Relaxed structures: Re2C

One point defect at a time was put into Re2C: C vacancy; Re vacancy; H interstitial. The perfect cell has 24 atoms. Its lattice was held, and the atoms relaxed.

A neutral C vacancy in Re2C (P63/mmc), 24-atom cell, relaxed in r2SCAN:
{"group": "P-6m2", "cell": {"a": 5.693, "c": 9.84}, "sites": [["C", "1f", "2/3", "1/3", 0.5], ["C", "3j", 0.0034, 0.5017, 0], ["C", "3k", 0.1671, 0.3343, 0.5], ["Re", "2g", 0, 0, 0.3595], ["Re", "2i", "2/3", "1/3", 0.141], ["Re", "6n", 0.0022, 0.5011, 0.3584], ["Re", "6n", 0.1645, 0.329, 0.1437]]}

A neutral C vacancy in Re2C (P63/mmc), 24-atom cell, relaxed in PBE:
{"group": "P-6m2", "cell": {"a": 5.717, "c": 9.895}, "sites": [["C", "1f", "2/3", "1/3", 0.5], ["C", "3j", 0.0033, 0.5017, 0], ["C", "3k", 0.167, 0.3341, 0.5], ["Re", "2g", 0, 0, 0.3597], ["Re", "2i", "2/3", "1/3", 0.1407], ["Re", "6n", 0.0022, 0.5011, 0.3586], ["Re", "6n", 0.1646, 0.3291, 0.1433]]}

A neutral Re vacancy in Re2C (P63/mmc), 24-atom cell, relaxed in r2SCAN:
{"group": "P3m1", "cell": {"a": 5.693, "c": 9.84}, "sites": [["C", "1a", 0, 0, 0.2425], ["C", "1c", "2/3", "1/3", 0.7432], ["C", "3d", 0.0029, 0.5014, 0.2532], ["C", "3d", 0.1676, 0.3352, 0.7523], ["Re", "1a", 0, 0, 0.8799], ["Re", "1c", "2/3", "1/3", 0.1121], ["Re", "1c", "2/3", "1/3", 0.398], ["Re", "3d", 0.001, 0.5005, 0.8908], ["Re", "3d", 0.0052, 0.5026, 0.6085], ["Re", "3d", 0.161, 0.322, 0.3923], ["Re", "3d", 0.1683, 0.3366, 0.1081]]}

A neutral Re vacancy in Re2C (P63/mmc), 24-atom cell, relaxed in PBE:
{"group": "P3m1", "cell": {"a": 5.717, "c": 9.895}, "sites": [["C", "1a", 0, 0, 0.2435], ["C", "1c", "2/3", "1/3", 0.7437], ["C", "3d", 0.0028, 0.5014, 0.2531], ["C", "3d", 0.1676, 0.3352, 0.752], ["Re", "1a", 0, 0, 0.8798], ["Re", "1c", "2/3", "1/3", 0.1122], ["Re", "1c", "2/3", "1/3", 0.3977], ["Re", "3d", 0.0011, 0.5005, 0.8906], ["Re", "3d", 0.0052, 0.5026, 0.6089], ["Re", "3d", 0.1615, 0.3229, 0.392], ["Re", "3d", 0.1682, 0.3363, 0.1083]]}

A neutral H interstitial in Re2C (P63/mmc), 24-atom cell, relaxed in r2SCAN:
{"group": "P-3m1", "cell": {"a": 5.693, "c": 9.84}, "sites": [["C", "2d", "1/3", "2/3", 0.7487], ["C", "6i", 0.1671, 0.3342, 0.2506], ["H", "1a", 0, 0, 0], ["Re", "2d", "1/3", "2/3", 0.1084], ["Re", "2d", "1/3", "2/3", 0.3918], ["Re", "6i", 0.1666, 0.3332, 0.6079], ["Re", "6i", 0.1688, 0.3376, 0.8905]]}

A neutral H interstitial in Re2C (P63/mmc), 24-atom cell, relaxed in PBE:
{"group": "P-3m1", "cell": {"a": 5.717, "c": 9.895}, "sites": [["C", "2d", "1/3", "2/3", 0.7486], ["C", "6i", 0.1671, 0.3342, 0.2507], ["H", "1a", 0, 0, 0], ["Re", "2d", "1/3", "2/3", 0.1086], ["Re", "2d", "1/3", "2/3", 0.3916], ["Re", "6i", 0.1666, 0.3331, 0.6081], ["Re", "6i", 0.1688, 0.3377, 0.8903]]}
